Relaxed structures: Ni2CuSn

In Ni2CuSn at 1.5 GPa, every Ni atom was replaced by Co or Au. Each began in the structure of Ni2CuSn, and the atoms and the lattice relaxed at 1.5 GPa within its symmetry.

Ni2CuSn (F-43m), at 1.5 GPa, relaxed in PBEsol (GPAW):
{"group": "F-43m", "cell": {"a": 5.89}, "sites": [["Cu", "4d", 0.25, 0.25, 0.75], ["Ni", "4b", 0, 0, 0.5], ["Ni", "4c", 0.25, 0.25, 0.25], ["Sn", "4a", 0, 0, 0]]}

Ni2CuSn (F-43m), at 1.5 GPa, relaxed in optB86b-vdW (VASP):
{"group": "F-43m", "cell": {"a": 5.937}, "sites": [["Cu", "4d", 0.25, 0.25, 0.75], ["Ni", "4b", 0, 0, 0.5], ["Ni", "4c", 0.25, 0.25, 0.25], ["Sn", "4a", 0, 0, 0]]}

Co2CuSn (F-43m), at 1.5 GPa, spin-polarized, relaxed in PBEsol (GPAW):
{"group": "F-43m", "cell": {"a": 5.898}, "sites": [["Co", "4b", 0, 0, 0.5], ["Co", "4c", 0.25, 0.25, 0.25], ["Cu", "4d", 0.25, 0.25, 0.75], ["Sn", "4a", 0, 0, 0]]}

Co2CuSn (F-43m), at 1.5 GPa, spin-polarized, relaxed in optB86b-vdW (VASP):
{"group": "F-43m", "cell": {"a": 5.934}, "sites": [["Co", "4b", 0, 0, 0.5], ["Co", "4c", 0.25, 0.25, 0.25], ["Cu", "4d", 0.25, 0.25, 0.75], ["Sn", "4a", 0, 0, 0]]}

Au2CuSn (F-43m), at 1.5 GPa, relaxed in PBEsol (GPAW):
{"group": "F-43m", "cell": {"a": 6.5}, "sites": [["Au", "4b", 0, 0, 0.5], ["Au", "4c", 0.25, 0.25, 0.25], ["Cu", "4d", 0.25, 0.25, 0.75], ["Sn", "4a", 0, 0, 0]]}

Au2CuSn (F-43m), at 1.5 GPa, relaxed in optB86b-vdW (VASP):
{"group": "F-43m", "cell": {"a": 6.552}, "sites": [["Au", "4b", 0, 0, 0.5], ["Au", "4c", 0.25, 0.25, 0.25], ["Cu", "4d", 0.25, 0.25, 0.75], ["Sn", "4a", 0, 0, 0]]}
